Relaxed structures from a DFT study of Sb on Be's site in BeO (P63mc)

They can include metastable forms and reference structures, such as a clean host or a free molecule. Learned potentials proposed many of the starting structures, and made any amorphous part.

A periodic cell (Be51O52Sb, net moment 1 μB), relaxed in DD-RSH-CAM:
104
Lattice="6.7271 6.991 0 -2.6908 9.3213 0 4.0363 2.3303 8.741" pbc="T T T"
Sb 0.029 1.384 0.112
O 4.021 3.873 1.649
O 0.001 6.215 1.641
O 1.345 8.55 1.643
O 4.049 8.544 1.641
O -0.016 10.861 1.645
O 2.703 10.881 1.649
O 5.393 10.886 1.645
O 4.023 13.222 1.65
O 1.333 3.886 1.65
O 2.693 6.223 1.65
O 5.352 6.213 1.675
O -1.324 8.54 1.67
Be 2.676 3.105 2.18
Be 1.343 5.448 2.172
Be 4.017 5.423 2.192
Be 0.012 7.757 2.188
Be 2.684 7.774 2.179
O 6.718 8.546 2.179
Be 1.357 10.095 2.175
Be 4.052 10.105 2.178
Be 2.685 12.435 2.181
Be 5.38 12.444 2.173
Be 4.033 14.77 2.185
Be 5.317 7.734 2.342
Be -1.294 10.053 2.343
Be 6.721 10.162 2.304
O 2.683 3.106 3.842
O 4.026 5.426 3.843
O 1.342 5.453 3.81
O 0.006 7.763 3.833
O 2.683 7.783 3.819
O 1.353 10.098 3.813
O 4.046 10.099 3.826
O 2.687 12.435 3.834
O 5.38 12.443 3.817
O 4.041 14.776 3.821
O 5.318 7.745 3.93
O 8.126 7.735 3.93
O 6.717 10.171 3.917
Be 2.674 6.232 4.341
Be 2.696 10.863 4.337
Be 4.05 13.225 4.333
Be 1.337 3.922 4.371
Be 4.03 3.884 4.369
Be 5.381 6.204 4.383
Be 1.342 8.546 4.359
Be 4.01 8.551 4.403
Be 6.724 8.558 4.361
Be 0.023 10.866 4.383
Be 5.366 10.905 4.391
Be 6.729 13.211 4.357
Be 5.395 15.516 4.401
O 5.421 6.228 5.983
O 2.658 6.251 5.955
O 9.422 8.532 5.996
O 1.334 8.553 6.002
O 4.026 8.551 6.034
O 6.732 8.563 6.022
O 2.691 10.848 5.965
O 5.36 10.893 6.029
O 8.046 10.914 5.983
O 4.076 13.228 5.954
O 6.732 13.216 6.005
O 5.386 15.526 6.031
O 4.037 3.886 6.07
Be 2.786 12.395 6.434
Be 2.607 3.086 6.459
Be 4.032 5.554 6.488
Be 8.063 7.76 6.547
Be 1.343 10.096 6.526
Be 6.706 10.113 6.542
Be 5.404 12.443 6.543
Be 8.078 12.453 6.527
Be 4.039 14.759 6.534
Be 2.676 7.788 6.553
Be 5.391 7.783 6.553
Be 4.033 10.094 6.557
Be 6.729 14.763 6.55
O 4.024 5.898 7.996
O 9.067 9.954 8.034
O 3.073 12.257 7.999
O 6.717 5.424 8.192
O 8.04 7.715 8.205
O 5.427 7.835 8.206
O 2.634 7.856 8.204
O 4.054 10.053 8.206
O 6.663 10.119 8.2
O 5.477 12.443 8.202
O 8.097 12.448 8.189
O 6.723 14.765 8.204
O 8.056 17.093 8.177
Be 5.38 6.3 8.7
Be 4.043 8.543 8.726
Be 9.356 8.486 8.73
Be 6.729 8.567 8.734
Be 2.737 10.808 8.724
Be 5.367 10.876 8.73
Be 7.961 10.892 8.708
Be 4.161 13.198 8.705
Be 6.769 13.223 8.735
Be 9.416 13.311 8.701
Be 5.364 15.518 8.734
Be 8.045 15.564 8.735

A periodic cell (Be51O52Sb, charge -1), relaxed in DD-RSH-CAM:
104
Lattice="6.7271 6.991 0 -2.6908 9.3213 0 4.0363 2.3303 8.741" pbc="T T T"
Be 5.403 6.215 0.002
Be -1.405 8.559 0.006
Sb 0.014 1.299 0.146
O 1.335 3.884 1.649
O 0.003 6.203 1.643
O 1.345 8.546 1.648
O 4.055 8.54 1.641
O -0.021 10.854 1.644
O 5.393 10.882 1.647
O 4.017 3.861 1.651
O 2.697 6.224 1.657
O 5.341 6.184 1.717
O -1.31 8.504 1.72
O 2.706 10.874 1.651
O 4.019 13.21 1.657
Be 2.669 3.097 2.172
Be 1.345 5.438 2.159
Be 4.016 5.412 2.197
Be 0.013 7.742 2.192
Be 2.691 7.775 2.173
O 6.721 8.528 2.226
Be 1.352 10.092 2.169
Be 4.06 10.098 2.174
Be 2.683 12.429 2.181
Be 5.379 12.431 2.165
Be 4.035 14.759 2.195
Be 5.321 7.715 2.348
Be -1.299 10.029 2.345
Be 6.721 10.137 2.273
O 2.679 3.101 3.837
O 4.019 5.418 3.847
O 1.342 5.452 3.8
O 0.014 7.752 3.843
O 2.686 7.785 3.816
O 1.354 10.095 3.81
O 4.046 10.097 3.828
O 2.686 12.432 3.832
O 5.381 12.439 3.814
O 4.045 14.77 3.828
O 5.308 7.742 3.941
O 8.135 7.725 3.94
O 6.713 10.173 3.913
Be 2.672 6.23 4.335
Be 2.695 10.862 4.339
Be 4.053 13.224 4.329
Be 1.332 3.92 4.361
Be 4.024 3.881 4.379
Be 5.383 6.198 4.381
Be 1.345 8.54 4.359
Be 4.008 8.551 4.413
Be 6.725 8.556 4.352
Be 0.025 10.864 4.385
Be 5.366 10.902 4.393
Be 6.731 13.203 4.357
Be 5.402 15.511 4.407
O 2.645 6.25 5.937
O 4.085 13.238 5.937
O 5.44 6.23 5.968
O 1.339 8.543 5.992
O 9.429 8.537 5.99
O 4.024 8.553 6.046
O 6.739 8.569 6.024
O 2.686 10.852 5.959
O 5.35 10.897 6.033
O 8.04 10.923 5.966
O 6.728 13.215 6.003
O 5.398 15.531 6.036
O 4.036 3.891 6.051
Be 2.782 12.414 6.435
Be 2.609 3.1 6.461
Be 4.038 5.565 6.487
Be 1.342 10.085 6.527
Be 6.705 10.12 6.545
Be 8.077 12.454 6.525
Be 4.047 14.766 6.536
Be 2.68 7.777 6.571
Be 5.393 7.781 6.568
Be 8.077 7.772 6.565
Be 4.016 10.104 6.581
Be 5.397 12.446 6.55
Be 6.733 14.762 6.556
O 4.04 6.015 7.927
O 9.018 9.968 8
O 3.114 12.296 7.96
O 8.043 17.032 8.146
O 6.728 5.442 8.186
O 8.06 7.729 8.216
O 2.621 7.856 8.216
O 5.449 7.863 8.214
O 4.023 10.072 8.22
O 6.645 10.135 8.201
O 5.484 12.45 8.207
O 8.098 12.455 8.18
O 6.717 14.756 8.206
Be 5.362 6.293 8.683
Be 4.035 8.557 8.723
Be 6.75 8.579 8.737
Be 5.34 10.88 8.731
Be 7.963 10.903 8.692
Be 4.153 13.216 8.689
Be 6.776 13.221 8.734
Be 9.451 13.285 8.686
Be 5.368 15.534 8.731
Be 8.041 15.552 8.732

A periodic cell (Be51O52Sb, charge -2, net moment 1 μB), relaxed in DD-RSH-CAM:
104
Lattice="6.7271 6.991 0 -2.6908 9.3213 0 4.0363 2.3303 8.741" pbc="T T T"
Be 5.404 10.815 0
Sb -0.103 1.613 0.318
O 4.021 3.867 1.647
O 1.327 8.543 1.65
O 4.017 13.234 1.65
O 1.337 3.903 1.675
O -0.002 6.211 1.656
O 2.687 6.22 1.657
O 5.343 6.213 1.671
O -1.329 8.533 1.667
O 3.968 8.543 1.726
O 0.019 10.858 1.677
O 2.707 10.884 1.655
O 5.359 10.942 1.727
Be 2.675 3.093 2.179
Be 1.343 5.448 2.175
Be 4.016 5.422 2.178
Be -0.002 7.758 2.177
Be 2.656 7.773 2.193
Be 1.361 10.092 2.168
Be 4.042 10.104 2.206
Be 2.686 12.433 2.174
Be 5.365 12.464 2.192
Be 4.028 14.786 2.166
Be 5.286 7.752 2.33
Be -1.295 10.061 2.293
Be 6.699 10.191 2.335
O 6.726 8.549 2.397
O 2.681 3.096 3.838
O 4.019 5.416 3.832
O 1.34 5.46 3.815
O 0.007 7.751 3.837
O 2.661 7.771 3.842
O 1.37 10.079 3.807
O 2.689 12.428 3.821
O 5.373 12.461 3.837
O 4.039 14.781 3.808
O 5.267 7.721 3.946
O 8.17 7.697 3.93
O 4.048 10.095 3.853
O 6.711 10.224 3.951
Be 6.728 8.55 4.249
Be 2.668 6.226 4.344
Be 2.697 10.85 4.338
Be 4.045 13.234 4.333
Be 1.339 3.929 4.383
Be 4.029 3.872 4.365
Be 5.377 6.199 4.37
Be 1.338 8.534 4.371
Be 3.995 8.54 4.424
Be 0.036 10.839 4.366
Be 5.36 10.918 4.423
Be 6.723 13.21 4.37
Be 5.404 15.511 4.398
O 2.657 6.236 5.944
O 2.68 10.811 5.932
O 4.078 13.24 5.927
O 4.043 3.878 6.018
O 5.44 6.218 5.957
O 1.338 8.529 6.013
O 6.738 8.556 6.008
O 8.055 10.92 5.973
O 6.719 13.211 6.006
O 5.394 15.518 6.027
O 6.752 17.815 5.955
O 4.025 8.541 6.052
O 5.358 10.89 6.053
Be 2.631 3.055 6.447
Be 4.05 5.52 6.441
Be 2.782 12.371 6.45
Be 8.071 7.765 6.54
Be 1.349 10.085 6.526
Be 8.068 12.445 6.53
Be 4.046 14.748 6.527
Be 2.687 7.758 6.585
Be 5.402 7.774 6.55
Be 4.024 10.101 6.592
Be 6.733 10.103 6.568
Be 5.372 12.436 6.582
Be 6.729 14.753 6.56
O 4.065 5.899 7.912
O 9.04 9.838 7.919
O 3.176 12.144 7.882
O 6.735 5.417 8.173
O 8.042 7.685 8.204
O 2.645 7.814 8.222
O 5.444 7.816 8.209
O 4.062 10.006 8.226
O 6.679 10.117 8.214
O 5.478 12.447 8.222
O 8.06 12.462 8.158
O 6.728 14.764 8.207
O 8.068 17.083 8.172
Be 5.394 6.248 8.682
Be 4.043 8.513 8.73
Be 9.381 8.513 8.685
Be 6.743 8.573 8.725
Be 2.724 10.886 8.688
Be 5.377 10.87 8.723
Be 8.14 10.896 8.736
Be 4.034 13.161 8.693
Be 6.76 13.212 8.731
Be 5.365 15.504 8.724
Be 8.068 15.554 8.73

A periodic cell (Be51O52Sb, charge -3), relaxed in DD-RSH-CAM:
104
Lattice="6.7271 6.991 0 -2.6908 9.3213 0 4.0363 2.3303 8.741" pbc="T T T"
Sb 0.175 1.437 0.582
O 0.038 6.165 1.642
O 1.353 8.504 1.644
O 3.935 8.512 1.614
O 2.776 10.855 1.645
O 5.364 10.983 1.621
O 1.346 13.155 1.648
O 4.011 13.22 1.639
O 1.383 3.928 1.713
O 5.316 6.145 1.708
O 2.708 6.202 1.651
O -1.228 8.347 1.666
O 0.227 10.823 1.671
Be -1.079 9.921 2.104
Be 2.697 3.057 2.175
Be 1.383 5.436 2.174
Be 4.018 5.372 2.187
Be 0.06 7.674 2.187
Be 2.668 7.744 2.156
Be 1.471 10.055 2.179
Be 4.119 10.06 2.164
Be 2.701 12.406 2.167
Be 5.368 12.471 2.152
Be 4.034 14.768 2.167
Be 5.176 7.719 2.304
Be 6.664 10.288 2.312
O 6.17 8.86 2.487
O 8.106 7.723 3.748
O 2.694 3.078 3.832
O 4.004 5.363 3.844
O 1.36 5.484 3.817
O 0.016 7.75 3.841
O 2.667 7.767 3.821
O 1.388 10.059 3.814
O 4.072 10.075 3.836
O 2.701 12.402 3.821
O 5.373 12.462 3.816
O 4.038 14.747 3.813
O 5.204 7.607 3.965
Be 6.65 8.577 3.96
O 6.76 10.319 3.965
Be 2.683 6.221 4.342
Be -0.002 10.836 4.32
Be 2.716 10.835 4.343
Be 4.048 13.212 4.34
Be 5.377 15.532 4.348
Be 4.026 3.84 4.382
Be 1.37 3.951 4.387
Be 5.359 6.139 4.394
Be 1.349 8.525 4.367
Be 4.006 8.506 4.419
Be 5.383 10.917 4.413
Be 6.732 13.206 4.365
O 2.651 6.238 5.935
O 6.733 17.799 5.918
O 4.04 3.857 6.021
O 5.437 6.174 5.979
O 1.339 8.526 6.004
O 4.023 8.53 6.045
O 6.733 8.543 6.035
O 2.69 10.82 5.952
O 5.353 10.885 6.037
O 8.067 10.931 5.969
O 4.072 13.205 5.952
O 6.723 13.204 6.004
O 5.389 15.521 5.991
Be 2.62 3.056 6.485
Be 4.034 5.503 6.499
Be 1.331 10.085 6.514
Be 6.737 10.069 6.539
Be 2.739 12.384 6.477
Be 8.087 12.432 6.53
Be 4.047 14.739 6.533
Be 6.721 14.754 6.541
Be 5.421 7.749 6.561
Be 2.691 7.756 6.575
Be 8.055 7.778 6.552
Be 4.033 10.076 6.566
Be 5.389 12.422 6.562
O 4.009 5.977 7.915
O 8.941 9.814 7.904
O 3.042 12.209 7.972
O 6.746 5.392 8.17
O 8.045 7.653 8.211
O 5.444 7.804 8.216
O 2.619 7.859 8.204
O 4.055 10.025 8.196
O 6.636 10.105 8.192
O 5.469 12.42 8.198
O 8.095 12.433 8.165
O 6.728 14.738 8.192
O 8.056 17.084 8.158
Be 5.325 6.14 8.729
Be 4.065 8.506 8.71
Be 6.75 8.533 8.704
Be 9.415 8.597 8.727
Be 2.715 10.826 8.71
Be 8.049 10.82 8.66
Be 5.367 10.851 8.719
Be 4.086 13.168 8.718
Be 6.78 13.184 8.725
Be 9.439 13.254 8.679
Be 5.363 15.492 8.725
Be 8.041 15.568 8.72

A periodic cell (Be51O52Sb, charge -4, net moment 1 μB), relaxed in DD-RSH-CAM:
104
Lattice="6.7271 6.991 0 -2.6908 9.3213 0 4.0363 2.3303 8.741" pbc="T T T"
Be -0.186 10.893 0.003
Sb 0.002 1.548 0.205
O 1.372 3.929 1.703
O 4.027 3.855 1.663
O 0.003 6.198 1.673
O 2.701 6.233 1.676
O 5.343 6.174 1.707
O -1.318 8.493 1.704
O 1.325 8.541 1.674
O 3.982 8.552 1.7
O 0.056 10.864 1.714
O 2.722 10.88 1.667
O 5.36 10.929 1.711
O 4.016 13.226 1.664
Be 2.68 3.092 2.193
Be 4.024 5.418 2.181
Be 1.356 5.451 2.176
Be 0 7.746 2.189
Be 2.675 7.782 2.186
Be 5.351 7.763 2.228
Be -1.318 10.073 2.236
Be 1.368 10.091 2.173
Be 4.057 10.097 2.2
Be 6.722 10.136 2.238
Be 2.691 12.427 2.177
Be 5.371 12.447 2.186
Be 4.031 14.777 2.184
O 6.732 8.55 2.505
O 2.677 3.095 3.837
O 4.011 5.41 3.827
O 1.345 5.474 3.817
O 2.664 7.777 3.84
O 1.387 10.074 3.814
O 2.694 12.422 3.816
O 5.37 12.462 3.837
O 4.042 14.776 3.82
O 0.016 7.739 3.853
O 5.24 7.704 3.938
O 4.056 10.091 3.852
O 6.709 10.26 3.941
O 5.512 16.999 3.933
Be 6.724 8.552 4.138
Be 2.671 6.229 4.345
Be 2.706 10.844 4.342
Be 4.045 13.235 4.339
Be 1.328 3.935 4.377
Be 4.022 3.871 4.357
Be 5.37 6.204 4.371
Be 1.345 8.531 4.381
Be 4.007 8.53 4.433
Be 0.038 10.835 4.37
Be 5.372 10.915 4.43
Be 6.724 13.204 4.383
Be 5.413 15.517 4.409
O 2.642 6.236 5.931
O 2.674 10.809 5.926
O 4.075 13.246 5.922
O 4.042 3.88 5.954
O 5.45 6.211 5.952
O 1.339 8.525 6.016
O 6.744 8.56 6.041
O 8.048 10.941 5.958
O 6.714 13.213 6.016
O 5.403 15.52 6.035
O 6.767 17.82 5.952
O 4.024 8.539 6.065
O 5.346 10.894 6.061
Be 2.625 3.072 6.483
Be 4.047 5.519 6.476
Be 1.344 10.084 6.532
Be 2.761 12.384 6.459
Be 8.069 12.445 6.535
Be 4.051 14.754 6.534
Be 2.701 7.745 6.624
Be 5.411 7.769 6.587
Be 8.078 7.794 6.59
Be 4.015 10.109 6.625
Be 6.737 10.097 6.59
Be 5.35 12.433 6.63
Be 6.728 14.753 6.574
O 3.279 12.083 7.838
O 4.037 6.108 7.86
O 8.831 9.773 7.867
O 6.747 5.43 8.164
O 8.039 7.654 8.235
O 5.472 7.838 8.238
O 2.609 7.855 8.243
O 4.05 9.986 8.249
O 6.619 10.139 8.236
O 5.506 12.45 8.241
O 8.076 12.455 8.166
O 6.73 14.755 8.218
O 8.054 17.071 8.163
Be 5.35 6.179 8.702
Be 4.045 8.501 8.732
Be 6.761 8.575 8.727
Be 9.466 8.638 8.725
Be 2.654 10.94 8.711
Be 5.337 10.89 8.732
Be 8.106 10.868 8.704
Be 9.48 13.092 8.738
Be 6.766 13.203 8.736
Be 5.363 15.502 8.729
Be 8.053 15.568 8.735

A periodic cell (Be51O52Sb, charge -5), relaxed in DD-RSH-CAM:
104
Lattice="6.7271 6.991 0 -2.6908 9.3213 0 4.0363 2.3303 8.741" pbc="T T T"
Be 5.462 10.542 0.087
O 4.036 3.868 1.664
O 1.388 3.963 1.684
O 0 6.2 1.665
O 5.352 6.213 1.689
O 2.714 6.251 1.681
O -1.331 8.513 1.667
O 1.33 8.55 1.673
O 4.001 8.553 1.691
O 0.042 10.866 1.669
O 2.715 10.882 1.662
O 5.329 10.935 1.706
O 4.007 13.253 1.661
Be 6.724 10.04 1.866
Be 2.667 3.098 2.166
Be 4.03 5.436 2.19
Be 1.353 5.464 2.186
Be -0.008 7.753 2.172
Be 2.684 7.785 2.2
Be -1.371 10.102 2.154
Be 1.354 10.1 2.17
Be 4.053 10.097 2.212
Be 2.7 12.432 2.167
Be 5.372 12.45 2.169
Be 4.025 14.795 2.18
Be 5.348 7.767 2.255
O 6.69 8.565 2.474
O 2.654 3.076 3.786
O 4.015 5.403 3.827
O 1.346 5.471 3.828
O 0.001 7.744 3.836
O 1.375 10.08 3.804
O 2.721 12.404 3.779
O 5.376 12.455 3.83
O 4.029 14.779 3.824
O 5.24 7.688 3.949
O 8.18 7.685 3.898
O 2.666 7.773 3.853
O 4.052 10.082 3.851
O 6.709 10.214 4.034
Be 6.724 8.593 4.057
Be 4.017 3.826 4.301
Be 2.704 10.84 4.344
Be 4.048 13.228 4.333
Be 1.313 3.911 4.376
Be 2.684 6.209 4.389
Be 5.347 6.191 4.425
Be 1.336 8.532 4.378
Be 4.014 8.526 4.449
Be 0.012 10.838 4.359
Be 5.391 10.894 4.427
Be 6.723 13.203 4.379
Be 5.396 15.532 4.4
O 4.039 3.705 5.818
O 2.686 10.779 5.926
O 4.074 13.244 5.919
O 6.736 17.8 5.946
O 2.658 6.223 5.979
O 5.418 6.196 6.022
O 1.317 8.534 5.992
O 8.065 10.944 5.97
O 6.718 13.213 6.016
O 5.39 15.519 6.026
O 4.048 8.545 6.065
O 6.751 8.555 6.089
O 5.347 10.902 6.072
Be 2.655 3.077 6.483
Be 1.334 10.089 6.518
Be 2.73 12.386 6.452
Be 8.093 12.443 6.546
Be 4.037 14.752 6.546
Be 5.432 7.784 6.615
Be 8.07 7.793 6.585
Be 4.026 10.106 6.628
Be 6.749 10.096 6.572
Be 5.351 12.435 6.612
Be 6.728 14.762 6.56
Be 2.723 7.756 6.67
Be 4.053 5.494 6.753
O 3.313 12.06 7.837
O 8.814 9.774 7.884
O 3.959 6.43 7.99
O 6.795 5.446 8.165
O 5.551 7.885 8.244
O 2.546 8.088 8.185
O 6.627 10.177 8.245
O 5.508 12.481 8.241
O 8.054 12.458 8.182
O 6.729 14.778 8.212
O 8.018 17.16 8.156
O 8.074 7.66 8.251
O 4.084 9.993 8.257
Sb 4.103 3.997 8.721
Be 5.351 6.246 8.717
Be 4.021 8.468 8.689
Be 6.801 8.609 8.728
Be 9.411 8.624 8.703
Be 2.697 10.908 8.681
Be 5.339 10.898 8.731
Be 8.06 10.867 8.679
Be 3.974 13.209 8.688
Be 6.778 13.233 8.738
Be 5.377 15.511 8.733
Be 8.017 15.648 8.724

A periodic cell (Be51O52Sb, charge -5), relaxed in r2SCAN:
104
Lattice="6.7271 6.991 0 -2.6908 9.3213 0 4.0363 2.3303 8.741" pbc="T T T"
Be 2.743 10.905 0.001
Be 5.463 10.562 0.089
O 4.035 3.871 1.663
O 1.395 3.96 1.683
O 0.002 6.191 1.658
O 5.355 6.218 1.682
O 2.719 6.255 1.676
O -1.333 8.511 1.66
O 1.327 8.549 1.67
O 4.002 8.558 1.684
O 0.038 10.868 1.669
O 2.712 10.884 1.663
O 5.324 10.94 1.711
O 4.003 13.256 1.664
Be 6.723 10.051 1.901
Be -1.376 10.105 2.144
Be 2.669 3.098 2.169
Be 4.033 5.439 2.183
Be 1.358 5.465 2.179
Be -0.009 7.746 2.165
Be 2.684 7.789 2.196
Be 5.35 7.772 2.249
Be 1.352 10.1 2.166
Be 4.051 10.1 2.213
Be 2.698 12.433 2.168
Be 5.37 12.453 2.166
Be 4.024 14.799 2.181
O 6.69 8.563 2.487
O 2.658 3.077 3.79
O 4.015 5.404 3.821
O 1.35 5.477 3.822
O 0 7.741 3.831
O 2.666 7.775 3.849
O 1.376 10.079 3.8
O 2.717 12.406 3.784
O 5.372 12.462 3.828
O 4.027 14.782 3.823
O 8.186 7.682 3.902
O 4.052 10.083 3.852
O 5.234 7.687 3.957
O 6.709 10.233 4.012
Be 6.726 8.59 4.111
Be 4.018 3.835 4.304
Be 2.703 10.842 4.344
Be 4.043 13.23 4.335
Be 1.32 3.917 4.364
Be 2.688 6.212 4.385
Be 5.345 6.189 4.423
Be 1.333 8.531 4.376
Be 0.015 10.839 4.356
Be 5.386 10.902 4.421
Be 6.724 13.2 4.377
Be 5.396 15.529 4.397
Be 4.01 8.529 4.452
O 4.04 3.733 5.832
O 2.681 10.783 5.927
O 4.07 13.244 5.924
O 6.745 17.804 5.946
O 2.66 6.216 5.976
O 5.421 6.19 6.018
O 1.32 8.526 5.993
O 6.752 8.557 6.045
O 8.065 10.945 5.963
O 6.714 13.212 6.016
O 5.391 15.521 6.026
O 4.042 8.542 6.069
O 5.345 10.899 6.068
Be 2.661 3.086 6.483
Be 1.338 10.086 6.522
Be 2.721 12.393 6.465
Be 8.09 12.444 6.545
Be 4.039 14.751 6.549
Be 5.429 7.774 6.607
Be 8.077 7.795 6.579
Be 4.02 10.103 6.632
Be 6.749 10.103 6.567
Be 5.346 12.434 6.615
Be 6.727 14.759 6.564
Be 4.053 5.468 6.746
Be 2.716 7.741 6.672
O 3.311 12.052 7.847
O 8.817 9.781 7.882
O 3.972 6.432 7.989
O 6.789 5.442 8.169
O 8.082 7.661 8.243
O 5.577 7.884 8.231
O 2.523 8.053 8.197
O 6.623 10.184 8.236
O 5.507 12.484 8.243
O 8.056 12.463 8.18
O 6.721 14.777 8.213
O 8.024 17.158 8.159
O 4.078 9.969 8.257
Sb 4.093 4.01 8.714
Be 5.361 6.219 8.722
Be 4.025 8.421 8.678
Be 6.817 8.619 8.726
Be 9.427 8.639 8.711
Be 2.697 10.893 8.69
Be 5.327 10.896 8.729
Be 8.071 10.88 8.689
Be 3.966 13.207 8.702
Be 5.374 15.512 8.735
Be 8.006 15.643 8.735

A periodic cell (Be51O52Sb, atomic moments summing to 0.6 μB), relaxed in r2SCAN:
104
Lattice="6.7271 6.991 0 -2.6908 9.3213 0 4.0363 2.3303 8.741" pbc="T T T"
Sb 0.163 1.611 0.108
O -0.009 6.212 1.643
O 2.692 6.219 1.648
O 1.335 8.543 1.644
O 4.04 8.539 1.641
O -1.351 8.564 1.637
O 5.396 10.873 1.643
O 4.022 13.22 1.65
O 1.34 3.901 1.673
O 4.026 3.869 1.652
O 5.362 6.225 1.651
O 0.013 10.855 1.674
O 2.708 10.874 1.651
Be 2.685 3.1 2.192
Be 4.024 5.425 2.18
Be 1.344 5.456 2.18
Be -0.002 7.763 2.177
Be 2.683 7.772 2.172
O 6.721 8.55 2.175
Be 1.365 10.088 2.18
Be 4.049 10.088 2.178
Be 2.685 12.428 2.183
Be 5.373 12.44 2.177
Be 4.022 14.775 2.174
Be 5.323 7.742 2.301
Be -1.285 10.065 2.338
Be 6.729 10.173 2.334
O 2.683 3.101 3.846
O 4.023 5.42 3.837
O 1.337 5.454 3.814
O -0.006 7.759 3.823
O 2.678 7.778 3.817
O 1.354 10.084 3.814
O 4.047 10.088 3.824
O 2.682 12.425 3.836
O 5.373 12.433 3.818
O 4.035 14.769 3.815
O 5.317 7.735 3.921
O 8.118 7.728 3.928
O 6.714 10.166 3.93
Be 2.67 6.229 4.333
Be 2.693 10.848 4.333
Be 4.041 13.217 4.334
Be 1.34 3.918 4.381
Be 4.026 3.875 4.374
Be 5.376 6.198 4.375
Be 1.335 8.538 4.358
Be 4.01 8.54 4.396
Be 6.717 8.546 4.362
Be 0.023 10.857 4.382
Be 5.358 10.897 4.401
Be 6.72 13.206 4.36
Be 5.387 15.51 4.399
O 2.651 6.241 5.955
O 5.405 6.21 5.992
O 1.327 8.542 6.006
O 4.024 8.533 6.033
O 6.726 8.549 6.024
O 2.684 10.822 5.954
O 5.351 10.883 6.034
O 8.04 10.912 5.984
O 4.06 13.212 5.961
O 6.721 13.208 6.008
O 5.378 15.514 6.025
O 6.731 17.832 5.985
O 4.037 3.879 6.073
Be 4.012 5.522 6.448
Be 2.766 12.361 6.433
Be 2.666 7.783 6.546
Be 1.333 10.092 6.531
Be 9.325 10.053 6.491
Be 8.065 12.439 6.534
Be 4.04 14.745 6.536
Be 5.388 7.767 6.552
Be 8.062 7.751 6.551
Be 4.029 10.077 6.555
Be 6.708 10.104 6.553
Be 5.39 12.433 6.555
Be 6.72 14.754 6.554
O 3.969 5.824 8.018
O 9.02 9.893 8.005
O 3.046 12.17 7.998
O 6.736 5.415 8.182
O 8.03 7.688 8.206
O 2.627 7.841 8.202
O 5.41 7.789 8.208
O 4.056 10.015 8.204
O 6.638 10.101 8.204
O 5.454 12.434 8.211
O 8.084 12.433 8.193
O 6.726 14.755 8.205
O 8.05 17.109 8.192
Be 5.405 6.258 8.73
Be 4.041 8.515 8.732
Be 6.723 8.549 8.729
Be 9.334 8.512 8.708
Be 2.741 10.763 8.708
Be 7.982 10.847 8.703
Be 5.355 10.867 8.733
Be 4.118 13.185 8.729
Be 6.754 13.206 8.74
Be 9.354 13.312 8.716
Be 5.37 15.505 8.734
Be 8.035 15.568 8.738

A periodic cell (Be51O52Sb, charge -2, atomic moments summing to 0.6 μB), relaxed in r2SCAN:
104
Lattice="6.7271 6.991 0 -2.6908 9.3213 0 4.0363 2.3303 8.741" pbc="T T T"
Be 5.424 6.265 0.002
Be -1.417 8.614 0.006
Sb -0.005 1.434 0.314
O 0.006 6.194 1.648
O 1.346 3.897 1.668
O 4.021 3.851 1.65
O 2.696 6.219 1.66
O 5.336 6.167 1.724
O -1.308 8.489 1.722
O 1.34 8.536 1.651
O 4.015 8.535 1.669
O 0.017 10.845 1.669
O 2.713 10.872 1.653
O 5.38 10.901 1.67
O 4.018 13.211 1.656
Be 2.674 3.084 2.173
Be 1.35 5.44 2.165
Be 4.013 5.401 2.191
Be 0.014 7.732 2.19
Be 2.68 7.77 2.179
Be 1.365 10.083 2.168
Be 4.059 10.091 2.181
Be 2.686 12.424 2.178
Be 5.376 12.438 2.172
Be 4.034 14.76 2.192
Be 5.31 7.716 2.32
Be -1.282 10.025 2.319
Be 6.719 10.16 2.285
O 6.734 8.541 2.393
O 2.68 3.09 3.833
O 4.013 5.407 3.842
O 1.342 5.456 3.805
O 0.02 7.741 3.846
O 2.677 7.778 3.826
O 1.371 10.077 3.806
O 4.053 10.09 3.833
O 2.687 12.422 3.828
O 5.375 12.446 3.82
O 4.045 14.769 3.825
O 5.27 7.716 3.946
O 8.175 7.691 3.945
O 6.711 10.219 3.934
Be 2.669 6.227 4.335
Be 6.728 8.549 4.256
Be 2.701 10.846 4.336
Be 4.05 13.226 4.33
Be 1.336 3.925 4.367
Be 4.023 3.871 4.372
Be 5.379 6.191 4.377
Be 1.346 8.531 4.373
Be 4.003 8.542 4.423
Be 0.038 10.844 4.378
Be 5.363 10.909 4.409
Be 6.727 13.2 4.368
Be 5.41 15.5 4.414
O 2.643 6.24 5.932
O 2.682 10.827 5.94
O 4.083 13.237 5.927
O 4.04 3.886 6.024
O 5.448 6.218 5.961
O 1.341 8.531 6.01
O 6.743 8.563 6.009
O 5.347 10.891 6.044
O 8.046 10.927 5.959
O 6.723 13.205 6.011
O 5.4 15.52 6.042
O 6.756 17.834 5.97
O 4.024 8.544 6.055
Be 2.626 3.083 6.449
Be 2.767 12.398 6.43
Be 4.042 5.533 6.462
Be 1.347 10.084 6.534
Be 6.72 10.108 6.55
Be 8.077 12.443 6.532
Be 4.047 14.754 6.538
Be 2.689 7.758 6.587
Be 5.403 7.772 6.566
Be 8.081 7.776 6.564
Be 4.013 10.102 6.599
Be 5.378 12.438 6.571
Be 6.732 14.753 6.565
O 4.042 5.984 7.895
O 9.01 9.904 7.926
O 3.114 12.229 7.9
O 6.733 5.427 8.182
O 8.058 7.71 8.218
O 2.627 7.836 8.226
O 5.453 7.838 8.219
O 4.032 10.049 8.229
O 6.657 10.129 8.208
O 5.47 12.449 8.22
O 8.086 12.449 8.177
O 6.725 14.754 8.212
O 8.054 17.059 8.162
Be 5.361 6.235 8.69
Be 4.04 8.538 8.724
Be 6.757 8.57 8.731
Be 5.345 10.872 8.728
Be 8.039 10.879 8.694
Be 4.069 13.191 8.695
Be 6.768 13.21 8.736
Be 9.458 13.215 8.704
Be 5.367 15.525 8.727
Be 8.053 15.558 8.735
